Relaxed structures: MnAsSe4

Sheets with different numbers of (100) layers were taken from layered MnAsSe4, stacked as in the bulk. Indices refer to the conventional cell of the ordered crystal (C2/m). Each sheet stands free in vacuum, and its atoms and in-plane lattice relaxed.

MnAsSe4 (C2/m), spin-polarized, relaxed in LDA (CP2K):
{"group": "C2/m", "cell": {"a": 11.397, "b": 3.536, "c": 6.239, "beta": 98.75}, "sites": [["As", "2d", 0, 0.5, 0.5], ["Mn", "2a", 0, 0, 0], ["Se", "4i", 0.1219, 0.5, 0.8809], ["Se", "4i", 0.1288, 0, 0.3437]]}

A sheet of MnAsSe4 (C2/m), 1 layer, spin-polarized, relaxed in rVV10 (our DFT code):
6
Lattice="3.5918 0 0 0 6.4014 0 0 0 15.9839" pbc="T T F"
Se 0 4.441 6.489
Se 1.796 0.985 6.555
Mn 0 0 7.992
As 1.796 3.201 7.992
Se 1.796 5.416 9.429
Se 0 1.961 9.495

A sheet of MnAsSe4 (C2/m), 1 layer, spin-polarized, relaxed in LDA (CP2K):
6
Lattice="3.4747 0 0 0 6.1997 0 0 0 15.9839" pbc="T T F"
Se 0 4.297 6.532
Se 1.737 0.963 6.594
Mn 0 0 7.992
As 1.737 3.1 7.992
Se 1.737 5.237 9.39
Se 0 1.903 9.452

A sheet of MnAsSe4 (C2/m), 2 layers, spin-polarized, relaxed in rVV10 (our DFT code):
12
Lattice="3.6178 0 0 0 6.4116 0 0 0 21.7945" pbc="T T F"
Se 0 4.47 6.448
Se 1.809 1.005 6.518
As 1.809 3.23 7.93
Mn 0 0.028 7.955
Se 0 1.997 9.449
Se 1.809 5.451 9.371
Se 1.809 3.521 12.346
Se 0 0.067 12.424
Mn 1.809 5.49 13.84
As 0 2.289 13.864
Se 1.809 1.049 15.346
Se 0 4.514 15.276

A sheet of MnAsSe4 (C2/m), 2 layers, spin-polarized, relaxed in LDA (CP2K):
12
Lattice="3.5042 0 0 0 6.2117 0 0 0 21.7945" pbc="T T F"
Se 0 4.325 6.6
Se 1.752 0.976 6.666
As 1.752 3.123 8.039
Mn 0 0.022 8.063
Se 1.752 5.27 9.441
Se 0 1.935 9.513
Se 1.752 3.411 12.282
Se 0 0.076 12.353
Mn 1.752 5.325 13.732
As 0 2.223 13.756
Se 0 4.371 15.129
Se 1.752 1.022 15.194
